Relaxed structures: Y5P4S

Films of Y5P4S were cut with (100) or (110) faces. Each has the bulk's composition, and bare surfaces. Indices refer to the conventional cell of the ordered crystal (I4/m). On the cubic axes of the simpler crystal in which P and S aren't told apart, (100) is of the type {310} and (110) is of the type {210}. The in-plane lattice was held at the bulk's, and all atoms relaxed.

Y5P4S (I4/m), relaxed in PBEsol:
{"group": "I4/m", "cell": {"a": 8.819, "c": 5.577}, "sites": [["P", "8h", 0.1004, 0.7014, 0], ["S", "2b", 0, 0, 0.5], ["Y", "2a", 0, 0, 0], ["Y", "8h", 0.1012, 0.6972, 0.5]]}

The (100) surface of Y5P4S (I4/m), 8.8 Å film, relaxed in r2SCAN:
20
Lattice="8.9363 0 0 0 5.6506 0 0 0 20.9628" pbc="T T F"
P 8.154 0 6.391
Y 8.272 2.825 6.606
P 1.914 2.825 7.292
Y 1.758 0 7.453
S 4.438 0 8.268
Y 4.416 2.825 8.406
Y 7.155 0 9.043
P 7.121 2.825 9.1
P 0.891 0 10.026
Y 0.908 2.825 10.012
P 3.577 2.825 10.937
Y 3.56 0 10.951
P 6.284 0 11.863
Y 6.25 2.825 11.92
Y 0.052 0 12.557
S 0.03 2.825 12.695
Y 2.71 2.825 13.51
P 2.554 0 13.67
Y 5.133 0 14.357
P 5.25 2.825 14.572

The (100) surface of Y5P4S (I4/m), 8.8 Å film, relaxed in PBEsol:
20
Lattice="8.8188 0 0 0 5.5774 0 0 0 20.9628" pbc="T T F"
P 8.034 0 6.445
Y 8.138 2.789 6.655
P 1.875 2.789 7.332
Y 1.739 0 7.494
S 4.38 0 8.279
Y 4.36 2.789 8.416
Y 7.053 0 9.076
P 7.028 2.789 9.131
P 0.877 0 10.036
Y 0.894 2.789 10.027
Y 3.515 0 10.935
P 3.533 2.789 10.926
P 6.2 0 11.832
Y 6.175 2.789 11.887
Y 0.049 0 12.547
S 0.03 2.789 12.684
Y 2.67 2.789 13.469
P 2.535 0 13.63
Y 5.09 0 14.308
P 5.194 2.789 14.518

The (110) surface of Y5P4S (I4/m), 12.5 Å film, relaxed in r2SCAN:
20
Lattice="5.6506 0 0 -2.8253 6.3189 0 0 0 24.2743" pbc="T T F"
P 2.825 1.33 6.407
Y 0 1.435 6.618
P 0 3.806 7.712
Y 2.825 3.654 7.84
Y 0 6.316 8.906
S 2.825 6.31 8.913
P 2.825 2.507 10.26
Y 0 2.56 10.303
P 0 5.081 11.478
Y 2.825 5.058 11.539
Y 2.825 1.261 12.735
P 0 1.238 12.797
Y 0 3.759 13.971
P 2.825 3.812 14.014
Y 0 0.003 15.369
S 2.825 0.009 15.362
Y 2.825 2.665 16.435
P 0 2.513 16.562
Y 0 4.884 17.656
P 2.825 4.989 17.867

The (110) surface of Y5P4S (I4/m), 12.5 Å film, relaxed in PBEsol:
20
Lattice="5.5774 0 0 -2.7887 6.2358 0 0 0 24.2743" pbc="T T F"
P 2.789 1.301 6.479
Y 0 1.39 6.69
P 0 3.757 7.755
Y 2.789 3.619 7.893
Y 0 6.235 8.96
S 2.789 6.225 8.967
Y 0 2.515 10.32
P 2.789 2.475 10.287
P 0 5.011 11.487
Y 2.789 4.993 11.536
Y 2.789 1.243 12.738
P 0 1.225 12.787
Y 0 3.72 13.955
P 2.789 3.761 13.987
Y 0 0.001 15.315
S 2.789 0.011 15.307
Y 2.789 2.617 16.381
P 0 2.479 16.519
Y 0 4.846 17.584
P 2.789 4.935 17.795
